K2AuCuTe2 (P-6m2)

The starting structure is a calculated one from the Open Quantum Materials Database.

How was it computed?
Structure relaxed by r2SCAN in the program VASP. Also run on that structure: the hybrid HSE06 (VASP). Relaxed separately: PBEsol (VASP) and the machine-learned potential MACE-MPA-0.

Computing times, on virtual CPUs of a shared Intel Xeon server
Method | k-points | One run
r2SCAN (VASP) | 6×6×3 | not given
r2SCAN (GPAW) | 6×6×3 | 3.5 min on 2 CPUs
PBEsol (VASP) | 6×6×3 | not given
SCAN (GPAW) | 6×6×3 | 89 s on 2 CPUs
mTASK (VASP) | 6×6×3 | not given
PBE0-1/3 (VASP) | 4×4×2 | not given
HSE06 (VASP) | 8×8×4 | not given
MACE-MPA-0 | n/a | under 1 s on 1 CPU
One run is the wall time to compute the 6-atom cell from scratch, at fixed geometry with those k-points, plus any analysis of its bands, orbitals and charges, which differs between methods. HSE06 (VASP) takes its exact exchange from every second k-point along each axis.

Spin-orbit coupling is left out of the properties listed below, though the crystal holds Te.

What does the calculation predict?
Property | r2SCAN | HSE06 | PBEsol | MACE-MPA-0
Band gap (eV) | 0.00 | 0.35 | 0.00 | n/a
Formation energy (eV/atom) | −0.722 | n/a | −0.569 | −0.643
Volume per atom (Å³) | 30.29 | n/a | 29.60 | 31.59
Bulk modulus (GPa) | n/a | n/a | 32 | 25
Shear modulus (GPa) | n/a | n/a | 16 | 14
Debye temperature from elasticity (K) | n/a | n/a | 182 | 173
Highest TO phonon at Γ (cm⁻¹) | 146 | n/a | 148 | 157

It has no band gap in r2SCAN. PBE0-1/3 typically makes a semiconductor's gap 1.1 eV too wide. The hybrid PBE0-1/3 in the program VASP disagrees on the band gap, giving 1.57 eV.

What is known of its stability?
At 0 K, r2SCAN finds no imaginary vibration at the zone centre.

Where are the atoms?
data_K2AuCuTe2
_symmetry_space_group_name_H-M 'P-6m2'
_symmetry_Int_Tables_number 187
_cell_length_a 4.604
_cell_length_b 4.604
_cell_length_c 9.901
_cell_angle_alpha 90
_cell_angle_beta 90
_cell_angle_gamma 120
loop_
_atom_site_label
_atom_site_fract_x
_atom_site_fract_y
_atom_site_fract_z
K1 0 0 0.2486
Cu1 0.3333 0.6667 0
Te1 0.3333 0.6667 0.5
Te2 0.6667 0.3333 0
Au1 0.6667 0.3333 0.5